Relaxed structures: BaSrTaNbO6

In BaSrTaNbO6, every Sr atom was replaced by Ca or Pb. Each began in the structure of BaSrTaNbO6, and the atoms and the lattice relaxed within its symmetry.

BaSrTaNbO6 (F-43m), relaxed in LDA (VASP):
{"group": "F-43m", "cell": {"a": 8.04}, "sites": [["Ba", "4c", 0.25, 0.25, 0.25], ["Nb", "4b", 0, 0, 0.5], ["O", "24f", 0, 0, 0.249], ["Sr", "4d", 0.25, 0.25, 0.75], ["Ta", "4a", 0, 0, 0]]}

BaSrTaNbO6 (F-43m), relaxed in SCAN+rVV10 (VASP):
{"group": "F-43m", "cell": {"a": 8.112}, "sites": [["Ba", "4c", 0.25, 0.25, 0.25], ["Nb", "4b", 0, 0, 0.5], ["O", "24f", 0, 0, 0.248], ["Sr", "4d", 0.25, 0.25, 0.75], ["Ta", "4a", 0, 0, 0]]}

BaCaTaNbO6 (F-43m), unstable to distortion according to a learned potential, relaxed in PBEsol (our DFT code):
{"group": "F-43m", "cell": {"a": 8.062}, "sites": [["Ba", "4c", 0.25, 0.25, 0.25], ["Ca", "4d", 0.25, 0.25, 0.75], ["Nb", "4b", 0, 0, 0.5], ["O", "24f", 0, 0, 0.2486], ["Ta", "4a", 0, 0, 0]]}

BaCaTaNbO6 (F-43m), unstable to distortion according to a learned potential, relaxed in LDA (VASP):
{"group": "F-43m", "cell": {"a": 8.006}, "sites": [["Ba", "4c", 0.25, 0.25, 0.25], ["Ca", "4d", 0.25, 0.25, 0.75], ["Nb", "4b", 0, 0, 0.5], ["O", "24f", 0, 0, 0.2491], ["Ta", "4a", 0, 0, 0]]}

BaCaTaNbO6 (F-43m), unstable to distortion according to a learned potential, relaxed in SCAN+rVV10 (VASP):
{"group": "F-43m", "cell": {"a": 8.074}, "sites": [["Ba", "4c", 0.25, 0.25, 0.25], ["Ca", "4d", 0.25, 0.25, 0.75], ["Nb", "4b", 0, 0, 0.5], ["O", "24f", 0, 0, 0.2482], ["Ta", "4a", 0, 0, 0]]}

BaPbTaNbO6 (F-43m), relaxed in PBEsol (our DFT code):
{"group": "F-43m", "cell": {"a": 8.114}, "sites": [["Ba", "4c", 0.25, 0.25, 0.25], ["Nb", "4b", 0, 0, 0.5], ["O", "24f", 0, 0, 0.2484], ["Pb", "4d", 0.25, 0.25, 0.75], ["Ta", "4a", 0, 0, 0]]}

BaPbTaNbO6 (F-43m), relaxed in LDA (VASP):
{"group": "F-43m", "cell": {"a": 8.06}, "sites": [["Ba", "4c", 0.25, 0.25, 0.25], ["Nb", "4b", 0, 0, 0.5], ["O", "24f", 0, 0, 0.249], ["Pb", "4d", 0.25, 0.25, 0.75], ["Ta", "4a", 0, 0, 0]]}

BaPbTaNbO6 (F-43m), relaxed in SCAN+rVV10 (VASP):
{"group": "F-43m", "cell": {"a": 8.13}, "sites": [["Ba", "4c", 0.25, 0.25, 0.25], ["Nb", "4b", 0, 0, 0.5], ["O", "24f", 0, 0, 0.248], ["Pb", "4d", 0.25, 0.25, 0.75], ["Ta", "4a", 0, 0, 0]]}

BaCaTaNbO6 (F-43m), held on the lattice of BaSrTaNbO6, relaxed in r2SCAN (our DFT code):
{"group": "F-43m", "cell": {"a": 8.136}, "sites": [["Ba", "4c", 0.25, 0.25, 0.25], ["Ca", "4d", 0.25, 0.25, 0.75], ["Nb", "4b", 0, 0, 0.5], ["O", "24f", 0, 0, 0.2479], ["Ta", "4a", 0, 0, 0]]}

BaCaTaNbO6 (F-43m), held on the lattice of BaSrTaNbO6, relaxed in PBEsol (our DFT code):
{"group": "F-43m", "cell": {"a": 8.094}, "sites": [["Ba", "4c", 0.25, 0.25, 0.25], ["Ca", "4d", 0.25, 0.25, 0.75], ["Nb", "4b", 0, 0, 0.5], ["O", "24f", 0, 0, 0.2485], ["Ta", "4a", 0, 0, 0]]}

BaCaTaNbO6 (F-43m), held on the lattice of BaSrTaNbO6, relaxed in LDA (VASP):
{"group": "F-43m", "cell": {"a": 8.04}, "sites": [["Ba", "4c", 0.25, 0.25, 0.25], ["Ca", "4d", 0.25, 0.25, 0.75], ["Nb", "4b", 0, 0, 0.5], ["O", "24f", 0, 0, 0.249], ["Ta", "4a", 0, 0, 0]]}

BaCaTaNbO6 (F-43m), held on the lattice of BaSrTaNbO6, relaxed in SCAN+rVV10 (VASP):
{"group": "F-43m", "cell": {"a": 8.112}, "sites": [["Ba", "4c", 0.25, 0.25, 0.25], ["Ca", "4d", 0.25, 0.25, 0.75], ["Nb", "4b", 0, 0, 0.5], ["O", "24f", 0, 0, 0.2481], ["Ta", "4a", 0, 0, 0]]}
